Crystal record: Hf2NiSn3 (R-3m)

This crystal was derived from Hf2NiAl3 (R-3m) by replacing Al by Sn.

Method
Structure relaxed by r2SCAN in our DFT code. Relaxed separately: the hybrid HSE06 (our DFT code), PBEsol (our DFT code) and the machine-learned potential PET-OMat-S.

Computing times, on virtual CPUs of a shared AMD EPYC server
Method | k-points | One run
r2SCAN (our DFT code) | 9×9×9 | 79 s on 1 CPU
r2SCAN (VASP) | 9×9×9 | not given
PBEsol (our DFT code) | 9×9×9 | 56 s on 1 CPU
rMS-RPBEl (VASP) | 9×9×9 | not given
LAK (VASP) | 9×9×9 | not given
HSE06 (our DFT code) | 9×9×9 | 44 s on 12 CPUs
PET-OMat-S | n/a | under 1 s on 1 CPU
PBEsol+DMFT (w2dynamics) | 8×8×8 | not given
One run is the wall time to compute the 6-atom cell from scratch, at fixed geometry with those k-points, plus any analysis of its bands, orbitals and charges, which differs between methods. DMFT's k-points and times are for primitive cells, which can have fewer atoms, and one run covers its bands and all the iterations of its loop.

A machine-learned potential finds that this structure, once disturbed, distorts and gains at least 108 meV per atom. The properties listed below are for a state with no moment on Ni.

Structure
The crystal is trigonal (R-3m). Its primitive cell in fractional coordinates:
a, b, c = 5.268, 5.268, 5.268 Å; α, β, γ = 67.03°, 67.03°, 67.03°
Sn 0 0 0.5
Sn 0.5 0 0
Sn 0 0.5 0
Ni 0 0 0
Hf 0.3761 0.3761 0.3761
Hf 0.6239 0.6239 0.6239

Stability
At 0 K, r2SCAN finds it unstable, with imaginary vibration at the zone centre (down to 50i cm⁻¹).

Properties
Property | r2SCAN | HSE06 | PBEsol | PET-OMat-S
Formation energy (eV/atom) | −0.065 | −0.126 | −0.151 | −0.055
Volume per atom (Å³) | 19.82 | 19.81 | 19.50 | 20.39
Bulk modulus (GPa) | n/a | 113 | 114 | 99
Shear modulus (GPa) | n/a | 45 | 48 | 37
Debye temperature from elasticity (K) | n/a | 251 | 258 | 229
Highest TO phonon at Γ (cm⁻¹) | 261 | 257 | 266 | 251

It has no band gap in r2SCAN. It has none in HSE06 either. LAK in the program VASP disagrees on the formation energy, giving 0.086 eV/atom. Dynamical mean-field theory (PBEsol+DMFT in w2dynamics; U = 8.5 eV and J = 0.93 eV on Ni d) describes the paramagnet at 600 K. Such results depend on U and J. The paramagnet is a Fermi liquid. It has a mass enhancement of 1.1 and no large unscreened d moment.